Computed properties of TaSi3CGe3 (P3m1)

This crystal was derived from SnSi3CGe3 (P3m1; itself made from SiGe by substitution) by replacing Sn by Ta.

VASP relaxed the cell in r2SCAN, with PBE PAW potentials (C, Si, Ge_d, Ta_pv), a 520 eV cutoff, Gaussian smearing of 0.1 eV. A copy was also relaxed with the machine-learned potential PET-OMAD-S.

Computing times, on virtual CPUs of a shared Intel Xeon server
Method | k-points | One run
r2SCAN (VASP) | 12×12×3 | not given
r2SCAN (GPAW) | 12×12×3 | 2.6 min on 6 CPUs
rSCAN (GPAW) | 12×12×3 | 6.2 min on 2 CPUs
SCAN+rVV10 (VASP) | 12×12×3 | not given
HSE06 (VASP) | 12×12×4 | not given
PET-OMAD-S | n/a | under 1 s on 1 CPU
One run is the wall time to compute the 8-atom cell from scratch, at fixed geometry with those k-points, plus any analysis of its bands, orbitals and charges, which differs between methods. HSE06 (VASP) takes its exact exchange from every second k-point along each axis.

The formation energy's elemental references include diamond-cubic C. The density of states is a broadened average over interpolated bands, and can be 20% or more from the value at the Fermi level itself.

The crystal is trigonal (P3m1). Its primitive cell in JSON:
{"lattice_angstrom": [[3.7832, 0.0, 0.0], [-1.8916, 3.2764, 0.0], [0.0, 0.0, 12.0456]], "species": ["C", "Si", "Si", "Si", "Ge", "Ge", "Ge", "Ta"], "fractional": [[0.6667, 0.3333, 0.4873], [0.6667, 0.3333, 0.1981], [0.0, 0.0, 0.9282], [0.6667, 0.3333, 0.6447], [0.0, 0.0, 0.2713], [0.6667, 0.3333, 0.9986], [0.0, 0.0, 0.7301], [0.0, 0.0, 0.4916]]}

At 0 K, PET-OMAD-S finds no imaginary vibration in a supercell of 32 atoms. In r2SCAN it is unstable against its elements.

Method | Formation energy (eV/atom) | Volume per atom (Å³) | Bulk modulus (GPa) | Density of states at E_F (states/eV per atom)
r2SCAN | 0.183 | 18.66 | n/a | 0.26
PET-OMAD-S | 0.187 | 18.52 | 101 | n/a

It has no band gap in r2SCAN, and the states at the Fermi level are mainly Ta d. It has none in HSE06 either.